Computed properties of Gd2Co2Si3Ge3 (C2)

Gd2Co2Si3Ge3 was modelled from GdCoSi3 (I4mm) by replacing 50% of the Si by Ge in an ordered pattern.

How was it computed?
Our DFT code relaxed the cell in PBEsol, with our DFT code's soft PAW datasets, plane waves to 420 eV, Gaussian smearing of 0.1 eV. A copy was also relaxed with the hybrid HSE06 (our DFT code).

Computing times, on virtual CPUs of a shared AMD EPYC server
Method | k-points | One run
PBEsol (our DFT code) | 6×6×6 | 3.5 min on 1 CPU
r2SCAN (our DFT code) | 6×6×6 | 2.2 min on 2 CPUs
v2-sregTM (VASP) | 6×6×6 | not given
HISS (our DFT code) | 6×6×6 | 2.5 min on 12 CPUs
HSE06 (our DFT code) | 6×6×6 | 3 min on 12 CPUs
One run is the wall time to compute the 10-atom cell from scratch, at fixed geometry with those k-points, plus any analysis of its bands, orbitals and charges, which differs between methods.

PBEsol: Without U the 4f levels lie too near the Fermi level. HSE06: An open 4f shell can settle in one of several states, which need not be the lowest. HSE06 tends to make a metal's bands too wide and its moments too large, so a GGA is often nearer to measurement. Bulk Gd2Co2Si3Ge3 was computed with parallel spins. At its relaxed geometry under PBEsol, the lower of two antiparallel starts ends within 15 meV per magnetic atom, so the true order is left open.

Where are the atoms?
The crystal is monoclinic (C2). Its primitive cell in extended XYZ format, in Å:
10
Lattice="-2.0613 -2.0786 -4.7573 2.0613 2.0786 -4.7573 4.1264 -4.161 0" pbc="T T T"
Si 0 -0.032 -4.086
Si 2.063 -2.048 -8.844
Si 0.001 -2.08 -2.465
Ge 2.064 -4.16 -2.471
Ge 2.062 -0.001 -2.467
Ge 4.125 -2.081 -2.462
Co 2.02 -2.081 -1.493
Co 0.043 0 -6.25
Gd 2.056 2.068 -4.758
Gd 2.069 -2.07 -4.758

What does the calculation predict?
Method | Formation energy (eV/atom) | Spin moment per atom (μB) | Volume per atom (Å³) | Bulk modulus (GPa)
PBEsol | −0.687 | 1.37 | 16.32 | 120
HSE06 | −0.482 | 1.39 | 16.49 | n/a

It has no band gap in PBEsol. It has none in HISS or HSE06 either.

What is known of its stability?
At 0 K, PBEsol finds no imaginary vibration at the zone centre. Its PBEsol energy of mixing from GdCoSi3 and GdCoGe3 in the I4mm structure is +23 meV/atom.